Crystal record: Ca4Ir2InGaN2 (I4/mmm)

Ca4Ir2InGaN2 was modelled from Ca2IrInN (P4/mmm) by replacing 50% of the In by Ga in an ordered pattern.

We optimised the atoms and lattice with plane-wave r2SCAN in our DFT code, keeping the symmetry. For comparison we relaxed it with the hybrid HSE06 (our DFT code), PBEsol (our DFT code) and the machine-learned potential MACE-MPA-0.

Computing times, on virtual CPUs of a shared AMD EPYC server
Method | k-points | One run
r2SCAN (our DFT code) | 6×6×6 | 51 s on 1 CPU
r2SCAN (VASP) | 6×6×6 | not given
PBEsol (our DFT code) | 6×6×6 | 29 s on 1 CPU
rMS-RPBEl (VASP) | 6×6×6 | not given
r2SCAN+SOC (our DFT code) | 6×6×6 | 73 s on 2 CPUs
HSE06 (our DFT code) | 6×6×6 | 60 s on 6 CPUs
HISS (our DFT code) | 6×6×6 | 63 s on 6 CPUs
MACE-MPA-0 | n/a | under 1 s on 1 CPU
One run is the wall time to compute the 10-atom cell from scratch, at fixed geometry with those k-points, plus any analysis of its bands, orbitals and charges, which differs between methods.

HSE06 tends to make a metal's bands too wide and its moments too large, so a GGA is often nearer to measurement. The density of states is a broadened average over interpolated bands, and can be 20% or more from the value at the Fermi level itself.

Property | r2SCAN | HSE06 | PBEsol | MACE-MPA-0
Formation energy (eV/atom) | −0.646 | −0.519 | −0.603 | −0.553
Volume per atom (Å³) | 19.39 | 19.51 | 18.87 | 20.19
Bulk modulus (GPa) | n/a | 82 | 86 | 62
Density of states within 0.4 eV of E_F (states/eV per atom) | 0.44 | 0.38 | 0.45 | n/a

It has no band gap in r2SCAN. It has none in HSE06 or HISS either.

At 0 K, r2SCAN finds a vibration that is very soft or unstable.

The crystal is tetragonal (I4/mmm). Its primitive cell in JSON:
{"lattice_angstrom": [[5.0512, 0.0, 3.7992], [0.0, 5.0512, 3.7992], [0.0, -5.0512, 3.7992]], "species": ["N", "N", "Ca", "Ca", "Ca", "Ca", "Ga", "In", "Ir", "Ir"], "fractional": [[0.0, 0.25, 0.25], [0.0, 0.75, 0.75], [0.0, 0.5, 0.0], [0.0, 0.0, 0.5], [0.5, 0.0, 0.0], [0.5, 0.5, 0.5], [0.5, 0.0, 0.5], [0.5, 0.5, 0.0], [0.0, 0.0, 0.0], [0.0, 0.5, 0.5]]}